Relaxed structures: BaRhF6

In BaRhF6, every Ba atom was replaced by Ca or Pb. Each began in the structure of BaRhF6, and the atoms and the lattice relaxed within its symmetry.

CaRhF6 (R-3m), spin-polarized, unstable to distortion according to a learned potential, relaxed in PBEsol (VASP):
{"group": "R-3m", "cell": {"a": 7.007, "c": 6.84}, "sites": [["Ca", "3a", 0, 0, 0], ["F", "18h", 0.0881, 0.5441, 0.3414], ["Rh", "3b", 0, 0, 0.5]]}

PbRhF6 (R-3m), spin-polarized, unstable to distortion according to a learned potential, relaxed in PBEsol (VASP):
{"group": "R-3m", "cell": {"a": 7.242, "c": 6.969}, "sites": [["F", "18h", 0.0949, 0.5475, 0.338], ["Pb", "3a", 0, 0, 0], ["Rh", "3b", 0, 0, 0.5]]}

PbRhF6 (R-3m), held on the lattice of BaRhF6, spin-polarized, relaxed in r2SCAN (VASP):
{"group": "R-3m", "cell": {"a": 7.455, "c": 7.183}, "sites": [["F", "18h", 0.0985, 0.5493, 0.3328], ["Pb", "3a", 0, 0, 0], ["Rh", "3b", 0, 0, 0.5]]}

PbRhF6 (R-3m), held on the lattice of BaRhF6, spin-polarized, relaxed in PBEsol (VASP):
{"group": "R-3m", "cell": {"a": 7.427, "c": 7.133}, "sites": [["F", "18h", 0.1, 0.55, 0.3354], ["Pb", "3a", 0, 0, 0], ["Rh", "3b", 0, 0, 0.5]]}
